Computed properties of ThPd2H2 (P6/mmm)

This crystal was derived from ThNi2H2 (P6/mmm) by replacing Ni by Pd.

Method
r2SCAN: meta-GGA DFT (our DFT code), gave the structure
PBEsol: plane-wave DFT (our DFT code), relaxed for itself
SevenNet-0: machine-learned potential, relaxed for itself
MS2: meta-GGA DFT (VASP), relaxed for itself

Computing times, on virtual CPUs of a shared Intel Xeon (Granite Rapids) server
Method | k-points | One run
r2SCAN (our DFT code) | 11×11×11 | 46 s on 1 CPU
r2SCAN (VASP) | 11×11×11 | not given
PBEsol (our DFT code) | 11×11×11 | 21 s on 1 CPU
MS2 (VASP) | 11×11×11 | not given
SevenNet-0 | n/a | under 1 s on 1 CPU
One run is the wall time to compute the 5-atom cell from scratch, at fixed geometry with those k-points, plus any analysis of its bands, orbitals and charges, which differs between methods.

The density of states is a broadened average over interpolated bands, and can be 20% or more from the value at the Fermi level itself.

Structure
Hexagonal, P6/mmm (No. 191), with a = 4.661 Å, c = 3.606 Å
H 2c (1/3, 2/3, 0)
Pd 2d (1/3, 2/3, 1/2)
Th 1a (0, 0, 0)

Properties
Property | r2SCAN | PBEsol | SevenNet-0 | MS2
Formation energy (eV/atom) | −0.559 | −0.571 | −0.670 | −0.492
Volume per atom (Å³) | 13.57 | 13.20 | 13.54 | 13.25
Bulk modulus (GPa) | n/a | 147 | n/a | n/a
Density of states at E_F (states/eV per atom) | 0.42 | 0.44 | n/a | 0.43
Highest phonon at Γ (cm⁻¹) | 1286 | 1362 | 1168 | n/a

It has no band gap in r2SCAN.

Stability
At 0 K, r2SCAN finds no imaginary vibration at the zone centre, though SevenNet-0 finds it unstable, with imaginary vibration at the zone centre (down to 45i cm⁻¹).